Crystal record: Hf4CrCN4 (R3m)

Hf4CrCN4 was derived from Hf4TiCN4 (R3m; itself made from HfN by substitution) by replacing Ti by Cr.

We optimised the atoms and lattice with plane-wave PBEsol in VASP, keeping the symmetry. For comparison we relaxed it with the machine-learned potential SevenNet-l3i5.

Computing times, on virtual CPUs of a shared server
Method | k-points | One run
PBEsol (VASP) | 10×10×10 | 4.5 min on 12 CPUs
r2SCAN (VASP) | 10×10×10 | 17 min on 12 CPUs
SevenNet-l3i5 | n/a | 1 s on 1 CPU
One run is the wall time to compute the 10-atom cell from scratch, at fixed geometry with those k-points, plus any analysis of its bands, orbitals and charges, which differs between methods.

The formation energy's elemental references include diamond-cubic C. The density of states is a broadened average over interpolated bands, and can be 20% or more from the value at the Fermi level itself. The spins were started parallel, and another order may lie lower.

data_Hf4CrCN4
_symmetry_space_group_name_H-M 'R3m'
_symmetry_Int_Tables_number 160
_cell_length_a 3.172
_cell_length_b 3.172
_cell_length_c 37.563
_cell_angle_alpha 90
_cell_angle_beta 90
_cell_angle_gamma 120
loop_
_atom_site_label
_atom_site_fract_x
_atom_site_fract_y
_atom_site_fract_z
C1 0 0 0.0969
N1 0 0 0.6942
N2 0 0 0.5011
N3 0 0 0.9037
N4 0 0 0.3041
Cr1 0 0 0.9993
Hf1 0 0 0.395
Hf2 0 0 0.7987
Hf3 0 0 0.2017
Hf4 0 0 0.6053

Property | PBEsol | SevenNet-l3i5
Formation energy (eV/atom) | −1.517 | −1.324
Spin moment per atom (μB) | 0.21 | n/a
Volume per atom (Å³) | 10.91 | 11.36
Bulk modulus (GPa) | n/a | 233
Density of states at E_F (states/eV per atom) | 0.25 | n/a

It has no band gap in PBEsol, and the states at the Fermi level are mainly Hf d and Cr d.

At 0 K, SevenNet-l3i5 finds it unstable, with imaginary vibration in a supercell of 40 atoms (down to 147i cm⁻¹).